Computed properties of MgY2SnO6 (R-3)

This crystal was built from MgLa2SnO6 (R-3) by replacing La by Y.

Method
Our DFT code relaxed the cell in r2SCAN, with our DFT code's soft PAW datasets, plane waves to 500 eV, Gaussian smearing of 0.02 eV. That geometry also served for the hybrid HSE06 (VASP). A copy was also relaxed with PBEsol (VASP).

Computing times, on virtual CPUs of a shared AMD EPYC server
Method | k-points | One run
r2SCAN (our DFT code) | 5×5×5 | 19 s on 1 CPU
PBEsol (VASP) | 5×5×5 | not given
r2SCAN+D3(BJ) (our DFT code) | 5×5×5 | 13 s on 1 CPU
OFR2 (VASP) | 5×5×5 | not given
DD-RSH-CAM (VASP) | 3×3×3 | not given
HSE06 (VASP) | 3×3×3 | not given
HSE06+BSE (VASP) | 5×5×5 | not given
One run is the wall time to compute the 10-atom cell from scratch, at fixed geometry with those k-points, plus any analysis of its bands, orbitals and charges, which differs between methods. One run of DD-RSH-CAM (VASP) leaves out the run for its permittivity. Semilocal runs correct the energies, forces and stresses of HSE06 (VASP) for a coarse k-mesh, and a single run's time leaves them out. The time of a method with +BSE in its name includes its semilocal bands and screening, but not the run whose gap it borrows.

The HSE06 k-mesh is coarse, which can put its gap about 0.05 eV off.

Properties
Property | Method and value
Band gap (eV) | r2SCAN gives 4.86, HSE06 gives 5.80, PBEsol gives 3.97
Formation energy (eV/atom) | r2SCAN gives −3.036, PBEsol gives −2.886
Volume per atom (Å³) | r2SCAN gives 12.45, PBEsol gives 12.49
Mean static permittivity | r2SCAN gives 16.5, PBEsol gives 15.1
Bulk modulus (GPa) | PBEsol gives 111
Harmonic-mean electron mass (m_e) | r2SCAN gives 0.453, HSE06 gives 0.426, PBEsol gives 0.433

In r2SCAN the gap is indirect; the valence edge is mainly O p; the conduction edge is mainly Y s and O s. RPA@r2SCAN in the program VASP has no result, as it didn't converge within the allowed steps. Excitons were added by the Bethe-Salpeter equation (HSE06+BSE, in VASP), on PBEsol bands moved rigidly to the gap of HSE06. The equation's k-mesh and limited bands can put its refractive index 5% off, or 10% near the absorption edge. HSE06's gap is often 1 to 3 eV too narrow in a wide-gap crystal, and about 1 eV in a thin film, which puts the excitons too low by as much, and an index up to 15% too high. In HSE06+BSE, the mean refractive index at 589 nm is 2.06.

Stability
At 0 K, r2SCAN finds no imaginary vibration at the zone centre.

Structure
The crystal is trigonal (R-3). Its primitive cell in fractional coordinates:
a, b, c = 5.64, 5.64, 5.64 Å; α, β, γ = 59.19°, 59.19°, 59.19°
O 0.2753 0.6406 0.8538
O 0.7247 0.3594 0.1462
O 0.8538 0.2753 0.6406
O 0.1462 0.7247 0.3594
O 0.6406 0.8538 0.2753
O 0.3594 0.1462 0.7247
Mg 0 0 0
Sn 0.5 0.5 0.5
Y 0.275 0.275 0.275
Y 0.725 0.725 0.725

Y has 6 O at 2.21 to 2.49 Å; Mg has 6 O at 2.09 Å; Sn has 6 O at 2.05 Å.